Relaxed structures: TiW4

Films of TiW4 were cut with (001), (100) or (110) faces. Each has the bulk's composition, and bare surfaces. Indices refer to the conventional cell of the ordered crystal (C2/m). On the cubic axes of the simpler crystal in which Ti and W aren't told apart, (001) is of the type {433}, (100) is of the type {211} and (110) is of the type {321}. The in-plane lattice was held at the bulk's, and all atoms relaxed.

The (001) surface of TiW4 (C2/m), 8.2 Å film, relaxed in PBEsol (GPAW):
15
Lattice="4.4425 0 0 -2.2213 6.4607 0 0 0 20.642" pbc="T T F"
W 0 1.609 6.837
W 0 4.178 7.222
Ti 2.221 0.424 7.628
W 2.221 3.049 8.141
W 2.221 5.723 8.598
W 0 1.92 9.299
W 0 4.572 9.749
Ti 2.221 0.784 10.321
W 2.221 3.456 10.893
W 2.221 6.108 11.343
W 0 2.305 12.044
W 0 4.979 12.501
Ti 2.221 1.143 13.014
W 2.221 3.85 13.42
W 2.221 6.419 13.805

The (110) surface of TiW4 (C2/m), 8.4 Å film, relaxed in PBEsol (GPAW):
10
Lattice="2.745 0.0001 0 -0.9215 6.7694 0 0 0 20.5512" pbc="T T F"
W 1.009 1.33 6.683
W 0.118 3.639 7.394
Ti 1.779 6.031 8.095
W 1.818 1.674 9.022
W 0.906 4.114 9.84
W -0.004 6.509 10.711
W 0.006 2.18 11.529
Ti 1.868 4.592 12.457
W 1.706 0.215 13.157
W 0.814 2.524 13.868
